Relaxed structures: MoO3

Shear strain was applied to MoO3 between [100] and [010]. The strain is the decrease of the right angle between them, in hundredths of a radian. Only the atoms relaxed in the strained cells.

MoO3 (P21/m), relaxed in vdW-DF-C09 (SIESTA):
{"group": "P2_1/m", "cell": {"a": 3.872, "b": 3.703, "c": 6.961, "beta": 103.48}, "sites": [["Mo", "2e", 0.1613, 0.75, 0.2122], ["O", "2e", 0.0555, 0.25, 0.1346], ["O", "2e", 0.2305, 0.75, 0.4618], ["O", "2e", 0.4009, 0.25, 0.8245]]}

MoO3 (P21/m), +1.5% shear strain between [100] and [010], relaxed in r2SCAN+rVV10 (VASP):
{"group": "P-1", "cell": {"a": 3.687, "b": 3.902, "c": 7.036, "alpha": 76.39, "beta": 89.8, "gamma": 89.14}, "sites": [["Mo", "2i", 0.2508, 0.8337, 0.2111], ["O", "2i", 0.2501, 0.0566, 0.8666], ["O", "2i", 0.2502, 0.7713, 0.4548], ["O", "2i", 0.2509, 0.4034, 0.1783]]}

MoO3 (P21/m), +1.5% shear strain between [100] and [010], relaxed in rev-vdW-DF2 (VASP):
{"group": "P-1", "cell": {"a": 3.703, "b": 3.902, "c": 7.257, "alpha": 76.62, "beta": 89.8, "gamma": 89.14}, "sites": [["Mo", "2i", 0.2508, 0.8397, 0.2064], ["O", "2i", 0.2501, 0.0555, 0.869], ["O", "2i", 0.2502, 0.776, 0.444], ["O", "2i", 0.2509, 0.4053, 0.1742]]}

MoO3 (P21/m), +1.5% shear strain between [100] and [010], relaxed in vdW-DF-C09 (SIESTA):
{"group": "P-1", "cell": {"a": 3.703, "b": 3.872, "c": 6.962, "alpha": 76.51, "beta": 89.8, "gamma": 89.14}, "sites": [["Mo", "2i", 0.2508, 0.8387, 0.2122], ["O", "2i", 0.2502, 0.0554, 0.8655], ["O", "2i", 0.2503, 0.7696, 0.4617], ["O", "2i", 0.2504, 0.4009, 0.1755]]}

MoO3 (P21/m), +3% shear strain between [100] and [010], relaxed in r2SCAN+rVV10 (VASP):
{"group": "P-1", "cell": {"a": 3.687, "b": 3.903, "c": 7.036, "alpha": 76.39, "beta": 89.59, "gamma": 88.28}, "sites": [["Mo", "2i", 0.2516, 0.8336, 0.2111], ["O", "2i", 0.2503, 0.0567, 0.8667], ["O", "2i", 0.2503, 0.7714, 0.4548], ["O", "2i", 0.2519, 0.4033, 0.1783]]}

MoO3 (P21/m), +3% shear strain between [100] and [010], relaxed in rev-vdW-DF2 (VASP):
{"group": "P-1", "cell": {"a": 3.704, "b": 3.903, "c": 7.257, "alpha": 76.62, "beta": 89.6, "gamma": 88.28}, "sites": [["Mo", "2i", 0.2516, 0.8396, 0.2063], ["O", "2i", 0.2503, 0.0556, 0.8692], ["O", "2i", 0.2505, 0.7761, 0.4439], ["O", "2i", 0.2518, 0.4052, 0.1743]]}

MoO3 (P21/m), +3% shear strain between [100] and [010], relaxed in vdW-DF-C09 (SIESTA):
{"group": "P-1", "cell": {"a": 3.704, "b": 3.873, "c": 6.962, "alpha": 76.51, "beta": 89.59, "gamma": 88.28}, "sites": [["Mo", "2i", 0.2518, 0.8383, 0.2121], ["O", "2i", 0.2504, 0.0557, 0.8656], ["O", "2i", 0.2507, 0.7692, 0.4617], ["O", "2i", 0.2507, 0.4006, 0.1756]]}

MoO3 (P21/m), +4.5% shear strain between [100] and [010], relaxed in r2SCAN+rVV10 (VASP):
{"group": "P-1", "cell": {"a": 3.688, "b": 3.903, "c": 7.036, "alpha": 76.39, "beta": 89.39, "gamma": 87.42}, "sites": [["Mo", "2i", 0.2524, 0.8335, 0.2109], ["O", "2i", 0.2504, 0.0568, 0.8668], ["O", "2i", 0.2505, 0.7715, 0.4546], ["O", "2i", 0.2529, 0.4032, 0.1784]]}

MoO3 (P21/m), +4.5% shear strain between [100] and [010], relaxed in rev-vdW-DF2 (VASP):
{"group": "P-1", "cell": {"a": 3.704, "b": 3.903, "c": 7.257, "alpha": 76.62, "beta": 89.4, "gamma": 87.42}, "sites": [["Mo", "2i", 0.2524, 0.8395, 0.2062], ["O", "2i", 0.2504, 0.0557, 0.8693], ["O", "2i", 0.2508, 0.7762, 0.4437], ["O", "2i", 0.2528, 0.4051, 0.1743]]}

MoO3 (P21/m), +4.5% shear strain between [100] and [010], relaxed in vdW-DF-C09 (SIESTA):
{"group": "P-1", "cell": {"a": 3.704, "b": 3.873, "c": 6.962, "alpha": 76.51, "beta": 89.39, "gamma": 87.42}, "sites": [["Mo", "2i", 0.2526, 0.8384, 0.212], ["O", "2i", 0.2505, 0.0556, 0.8657], ["O", "2i", 0.251, 0.7698, 0.4616], ["O", "2i", 0.2511, 0.4007, 0.1757]]}
